Computed properties of Ga3B3P2Sb4 (Cm)

This crystal was built from Ga3Al3P2Sb4 (Cm; itself made from AlSb by substitution) by replacing Al by B.

How was it computed?
Structure relaxed by r2SCAN in the program VASP. Also run on that structure: the hybrid HSE06 (VASP). Relaxed separately: PBEsol (VASP).

Computing times, on virtual CPUs of a shared Intel Xeon server
Method | k-points | One run
r2SCAN (VASP) | 4×4×4 | 3.8 min on 2 CPUs
PBEsol (VASP) | 4×4×4 | 3.6 min on 1 CPU
mBJ (VASP) | 4×4×4 | 5.8 min on 1 CPU
TASK (VASP) | 4×4×4 | 5.9 min on 1 CPU
revM11 (VASP) | 2×2×2 | 4.9 min on 4 CPUs
HSE06 (VASP) | 3×3×3 | 5 min on 16 CPUs
One run is the wall time to compute the 12-atom cell from scratch, at fixed geometry with those k-points, plus any analysis of its bands, orbitals and charges, which differs between methods. Semilocal runs correct the energies, forces and stresses of HSE06 (VASP) for a coarse k-mesh, and a single run's time leaves them out.

Spin-orbit coupling is left out of the properties listed below, though the crystal holds Sb. The formation energy's elemental references include orthorhombic P. The HSE06 k-mesh is coarse, which can put its gap about 0.1 eV off.

Where are the atoms?
The crystal is monoclinic (Cm). Its primitive cell in POSCAR format:
Ga3B3P2Sb4
1.0
3.3401 -5.8101 0.0578
3.3401 5.8101 0.0578
-2.118 0 6.1989
B P Ga Sb
3 2 3 4
Direct
0.9861 0.9861 0.0284
0.1468 0.8313 0.4687
0.8313 0.1468 0.4687
0.0425 0.7529 0.1492
0.7529 0.0425 0.1492
0.3353 0.7109 0.0156
0.5006 0.5006 0.512
0.7109 0.3353 0.0156
0.157 0.5372 0.5978
0.347 0.347 0.1062
0.5372 0.157 0.5978
0.9024 0.9024 0.6409

What does the calculation predict?
Property | r2SCAN | HSE06 | PBEsol
Band gap (eV) | 0.27 | 0.64 | 0.00
Formation energy (eV/atom) | 0.021 | n/a | 0.082
Volume per atom (Å³) | 20.17 | n/a | 19.86

revM11 typically makes a semiconductor's gap 4.3 eV too wide. The hybrid revM11 in the program VASP disagrees on the band gap, giving 4.79 eV.

What is known of its stability?
At 0 K, the machine-learned potential PET-OMAD-S finds no imaginary vibration at the zone centre. In r2SCAN it is unstable against its elements.